Relaxed structures: Sc2RuNi

In Sc2RuNi, every Ru atom was replaced by Mn or Os. Each began in the structure of Sc2RuNi, and the atoms and the lattice relaxed within its symmetry.

Sc2RuNi (P4/mmm), relaxed in BEEF-vdW (VASP):
{"group": "P4/mmm", "cell": {"a": 3.223, "c": 6.29}, "sites": [["Ni", "1c", 0.5, 0.5, 0], ["Ru", "1d", 0.5, 0.5, 0.5], ["Sc", "2g", 0, 0, 0.2514]]}

Sc2RuNi (P4/mmm), relaxed in LDA (VASP):
{"group": "P4/mmm", "cell": {"a": 3.14, "c": 6.123}, "sites": [["Ni", "1c", 0.5, 0.5, 0], ["Ru", "1d", 0.5, 0.5, 0.5], ["Sc", "2g", 0, 0, 0.2498]]}

Sc2RuNi (P4/mmm), relaxed in HSE06 (our DFT code):
{"group": "P4/mmm", "cell": {"a": 3.202, "c": 6.229}, "sites": [["Ni", "1c", 0.5, 0.5, 0], ["Ru", "1d", 0.5, 0.5, 0.5], ["Sc", "2g", 0, 0, 0.253]]}

Sc2MnNi (P4/mmm), spin-polarized, relaxed in PBEsol (our DFT code):
{"group": "P4/mmm", "cell": {"a": 3.117, "c": 6.372}, "sites": [["Mn", "1d", 0.5, 0.5, 0.5], ["Ni", "1c", 0.5, 0.5, 0], ["Sc", "2g", 0, 0, 0.246]]}

Sc2MnNi (P4/mmm), spin-polarized, relaxed in BEEF-vdW (VASP):
{"group": "P4/mmm", "cell": {"a": 3.166, "c": 6.614}, "sites": [["Mn", "1d", 0.5, 0.5, 0.5], ["Ni", "1c", 0.5, 0.5, 0], ["Sc", "2g", 0, 0, 0.2419]]}

Sc2MnNi (P4/mmm), spin-polarized, relaxed in LDA (VASP) (doubtful):
{"group": "P4/mmm", "cell": {"a": 3.096, "c": 6.103}, "sites": [["Mn", "1d", 0.5, 0.5, 0.5], ["Ni", "1c", 0.5, 0.5, 0], ["Sc", "2g", 0, 0, 0.2522]]}

Sc2MnNi (P4/mmm), spin-polarized, relaxed in HSE06 (our DFT code) (doubtful):
{"group": "P4/mmm", "cell": {"a": 3.281, "c": 6.837}, "sites": [["Mn", "1d", 0.5, 0.5, 0.5], ["Ni", "1c", 0.5, 0.5, 0], ["Sc", "2g", 0, 0, 0.2281]]}

Sc2OsNi (P4/mmm), relaxed in PBEsol (our DFT code):
{"group": "P4/mmm", "cell": {"a": 3.185, "c": 6.179}, "sites": [["Ni", "1c", 0.5, 0.5, 0], ["Os", "1d", 0.5, 0.5, 0.5], ["Sc", "2g", 0, 0, 0.2509]]}

Sc2OsNi (P4/mmm), relaxed in BEEF-vdW (VASP):
{"group": "P4/mmm", "cell": {"a": 3.233, "c": 6.284}, "sites": [["Ni", "1c", 0.5, 0.5, 0], ["Os", "1d", 0.5, 0.5, 0.5], ["Sc", "2g", 0, 0, 0.2523]]}

Sc2OsNi (P4/mmm), relaxed in LDA (VASP):
{"group": "P4/mmm", "cell": {"a": 3.159, "c": 6.12}, "sites": [["Ni", "1c", 0.5, 0.5, 0], ["Os", "1d", 0.5, 0.5, 0.5], ["Sc", "2g", 0, 0, 0.2495]]}

Sc2OsNi (P4/mmm), relaxed in HSE06 (our DFT code):
{"group": "P4/mmm", "cell": {"a": 3.216, "c": 6.237}, "sites": [["Ni", "1c", 0.5, 0.5, 0], ["Os", "1d", 0.5, 0.5, 0.5], ["Sc", "2g", 0, 0, 0.2545]]}
